Crystal record: Y3Rh2Au3 (P-62m)

The starting structure is a calculated one from the Alexandria database (agm005578550).

How was it computed?
VASP relaxed the cell in r2SCAN, with PBE PAW potentials (Y_sv, Rh_pv, Au), a 450 eV cutoff, Gaussian smearing of 0.1 eV. A copy was also relaxed with PBEsol (GPAW) and the machine-learned potential PET-OMat-S.

Computing times, on virtual CPUs of a shared Intel Xeon server
Method | k-points | One run
r2SCAN (VASP) | 6×6×10 | not given
r2SCAN (GPAW) | 6×6×10 | 3.7 min on 8 CPUs
PBEsol (GPAW) | 6×6×10 | 90 s on 6 CPUs
rMGGAC (VASP) | 6×6×10 | not given
PET-OMat-S | n/a | under 1 s on 1 CPU
PBEsol+DMFT (w2dynamics) | 10×6×6 | not given
One run is the wall time to compute the 8-atom cell from scratch, at fixed geometry with those k-points, plus any analysis of its bands, orbitals and charges, which differs between methods. DMFT's k-points and times are for primitive cells, which can have fewer atoms, and one run covers its bands and all the iterations of its loop.

The density of states is a broadened average over interpolated bands, and can be 20% or more from the value at the Fermi level itself.

Where are the atoms?
The crystal is hexagonal (P-62m). Its primitive cell in fractional coordinates:
a, b, c = 7.203, 7.203, 3.684 Å; α, β, γ = 90°, 90°, 120°
Y 0 0.5972 0
Y 0.5972 0 0
Y 0.4028 0.4028 0
Rh 0.6667 0.3333 0.5
Rh 0.3333 0.6667 0.5
Au 0 0.2315 0.5
Au 0.2315 0 0.5
Au 0.7685 0.7685 0.5

What is known of its stability?
At 0 K, PET-OMat-S finds no imaginary vibration in a supercell of 16 atoms.

What does the calculation predict?
Property | Method and value
Formation energy (eV/atom) | r2SCAN gives −0.905, PBEsol gives −0.835, PET-OMat-S gives −0.850
Volume per atom (Å³) | r2SCAN gives 20.69, PBEsol gives 20.16, PET-OMat-S gives 21.08
Bulk modulus (GPa) | PET-OMat-S gives 95
Density of states at E_F (states/eV per atom) | r2SCAN gives 0.44, PBEsol gives 0.47

It has no band gap in r2SCAN. Dynamical mean-field theory (PBEsol+DMFT in w2dynamics; U = 4.5 eV and J = 0.67 eV on Rh d) describes the paramagnet at 600 K. Such results depend on U and J. The paramagnet is a Fermi liquid. It has a mass enhancement of 1.0 and no large unscreened d moment.